Relaxed structures: SnGe3

In SnGe3, a fraction x of the Ge atoms was replaced by Si. Every composition used one cell of 8 atoms with 6 of these sites, and the atoms and the lattice relaxed.

SnGe3 (P3m1), relaxed in r2SCAN (VASP):
{"group": "P3m1", "cell": {"a": 4.169, "c": 13.711}, "sites": [["Ge", "1a", 0, 0, 0.1061], ["Ge", "1a", 0, 0, 0.401], ["Ge", "1a", 0, 0, 0.5797], ["Ge", "1b", "1/3", "2/3", 0.1629], ["Ge", "1b", "1/3", "2/3", 0.3447], ["Ge", "1c", "2/3", "1/3", 0.8428], ["Sn", "1a", 0, 0, 0.913], ["Sn", "1c", "2/3", "1/3", 0.6498]]}

Sn2SiGe5 (P3m1), relaxed in r2SCAN (VASP):
{"group": "P3m1", "cell": {"a": 4.141, "c": 13.64}, "sites": [["Ge", "1a", 0, 0, 0.1071], ["Ge", "1a", 0, 0, 0.5763], ["Ge", "1b", "1/3", "2/3", 0.1648], ["Ge", "1b", "1/3", "2/3", 0.3477], ["Ge", "1c", "2/3", "1/3", 0.8416], ["Si", "1a", 0, 0, 0.4013], ["Sn", "1a", 0, 0, 0.9132], ["Sn", "1c", "2/3", "1/3", 0.648]]}

Sn2SiGe5 (P3m1), relaxed in PBE (ABINIT):
{"group": "P3m1", "cell": {"a": 4.199, "c": 13.835}, "sites": [["Ge", "1a", 0, 0, 0.1073], ["Ge", "1a", 0, 0, 0.5757], ["Ge", "1b", "1/3", "2/3", 0.165], ["Ge", "1b", "1/3", "2/3", 0.3481], ["Ge", "1c", "2/3", "1/3", 0.8415], ["Si", "1a", 0, 0, 0.4012], ["Sn", "1a", 0, 0, 0.9135], ["Sn", "1c", "2/3", "1/3", 0.6477]]}

SnSi2Ge (P3m1), relaxed in r2SCAN (VASP):
{"group": "P3m1", "cell": {"a": 4.08, "c": 13.436}, "sites": [["Ge", "1a", 0, 0, 0.4005], ["Ge", "1b", "1/3", "2/3", 0.1632], ["Si", "1a", 0, 0, 0.1069], ["Si", "1a", 0, 0, 0.5789], ["Si", "1b", "1/3", "2/3", 0.3443], ["Si", "1c", "2/3", "1/3", 0.8429], ["Sn", "1a", 0, 0, 0.9137], ["Sn", "1c", "2/3", "1/3", 0.6496]]}

SnSi2Ge (P3m1), relaxed in PBE (ABINIT):
{"group": "P3m1", "cell": {"a": 4.123, "c": 13.558}, "sites": [["Ge", "1a", 0, 0, 0.4003], ["Ge", "1b", "1/3", "2/3", 0.1631], ["Si", "1a", 0, 0, 0.107], ["Si", "1a", 0, 0, 0.5789], ["Si", "1b", "1/3", "2/3", 0.3444], ["Si", "1c", "2/3", "1/3", 0.843], ["Sn", "1a", 0, 0, 0.9137], ["Sn", "1c", "2/3", "1/3", 0.6495]]}

SnSi3 (P3m1), relaxed in PBE (ABINIT):
{"group": "P3m1", "cell": {"a": 4.066, "c": 13.414}, "sites": [["Si", "1a", 0, 0, 0.1118], ["Si", "1a", 0, 0, 0.3982], ["Si", "1a", 0, 0, 0.5737], ["Si", "1b", "1/3", "2/3", 0.1654], ["Si", "1b", "1/3", "2/3", 0.3443], ["Si", "1c", "2/3", "1/3", 0.8424], ["Sn", "1a", 0, 0, 0.9164], ["Sn", "1c", "2/3", "1/3", 0.6477]]}
